Triclinic Na2Co5Ge4O14 from first principles

The starting structure is that of Na2Cu5Si4O14 (P-1), with Cu replaced by Co, and Si replaced by Ge.

VASP relaxed the atoms and the lattice in PBE+U, with PBE PAW potentials (O, Na_pv, Co, Ge_d), a 520 eV cutoff, Gaussian smearing of 0.05 eV, U = 3.32 eV on Co d and 4×4×3 k-points along the computed cell's own vectors. r2SCAN was run once at that geometry, with no U, from the same starting spins. The spins are collinear and spin–orbit coupling is left out, so no moment has an orbital part. An atom's moment is the part within a sphere round it, so the atoms' moments needn't add up to the cell's. In a test, such moments on V to Ni lay typically 0.2 to 0.4 μB from measured ordered moments. In a test, a search of spin orders like the one below ended with antiparallel spins for three in four known antiferromagnets, and with parallel ones for seven in eight ferromagnets.

Computing times, on virtual CPUs of a shared server
Method | k-points | Work | Runs | Total CPU time
PBE+U (VASP) | 4×4×3 | 1 cell of 25 atoms, relaxed | 9 | 32 h
r2SCAN (VASP) | 4×4×3 | 1 cell of 25 atoms, fixed geometry | 1 | 4.9 h
A total includes any relaxation, mostly from another method's geometry, and further runs for band edges, spin states, other properties or references, whose cells and meshes can differ.

The PBE+U formation energy is against the pure elements, each relaxed by the same method but with no U on Co. It includes the fitted corrections of Wang et al. (2021) that the Materials Project uses: −0.687 eV for each O and −1.638 eV for each Co. In a test on known compounds, such values lay typically 0.05 eV per atom from measured enthalpies, and over 0.18 in one case of ten. It doesn't show whether the crystal is stable against other compounds.

The crystal is triclinic (P-1). Its 25-atom cell in JSON:
{"lattice_angstrom": [[5.768, -0.2379, -0.1053], [2.5177, 7.4549, -0.0782], [0.1489, 3.7822, 7.492]], "species": ["O", "O", "O", "O", "O", "O", "O", "O", "O", "O", "O", "O", "O", "O", "Na", "Na", "Co", "Co", "Co", "Co", "Co", "Ge", "Ge", "Ge", "Ge"], "fractional": [[0.1682, 0.0835, 0.9468], [0.0344, 0.4885, 0.7964], [0.0862, 0.8652, 0.7263], [0.9138, 0.1348, 0.2737], [0.3208, 0.1626, 0.4679], [0.4125, 0.2861, 0.0867], [0.9656, 0.5115, 0.2036], [0.8318, 0.9165, 0.0532], [0.6792, 0.8374, 0.5321], [0.8172, 0.2957, 0.5317], [0.4686, 0.7007, 0.2433], [0.5314, 0.2993, 0.7567], [0.1828, 0.7043, 0.4683], [0.5875, 0.7139, 0.9133], [0.2416, 0.6215, 0.0302], [0.7584, 0.3785, 0.9698], [0.8747, 0.0938, 0.7877], [0.5, 0.5, 0.5], [0.1253, 0.9062, 0.2123], [0.4181, 0.8988, 0.6787], [0.5819, 0.1012, 0.3213], [0.6964, 0.7282, 0.1027], [0.0077, 0.2689, 0.3757], [0.9923, 0.7311, 0.6243], [0.3036, 0.2718, 0.8973]]}

Spin moments in μB, in the same order of atoms:
PBE+U: 0.01 0.00 −0.02 0.02 0.01 0.05 0.00 0.00 0.00 0.08 0.01 0.07 0.01 −0.04 0.00 0.00 2.74 2.73 −2.73 −2.70 2.70 −0.01 0.01 0.00 0.02
r2SCAN: 0.02 0.00 −0.02 0.02 0.01 0.07 −0.01 −0.01 0.00 0.10 0.01 0.10 0.01 −0.06 0.00 0.00 2.70 2.69 −2.69 −2.65 2.66 −0.01 0.01 0.00 0.02

Net spin moment of the 25-atom cell: PBE+U gives 3.00 μB, r2SCAN gives 3.00 μB
Formation energy: PBE+U gives −1.780 eV/atom
Volume: PBE+U gives 13.10 Å³ per atom

In PBE+U the state given has antiparallel spins that don't cancel, and a gap at the computed k-points. Its spins started with sizes of 4 μB on Co. The crystal was first relaxed from a start with parallel spins, and two other patterns of signs were then tried at that geometry. The lower lay 11 meV per atom of Co below the first state, so it was relaxed in its turn and is the one given. The first had parallel spins, with a net moment of 15.00 μB for this cell. An order that wasn't tried may lie lower. The relaxation kept the symmetry of the atoms and their starting spins. Any distortions of under 0.02 Å were then averaged out.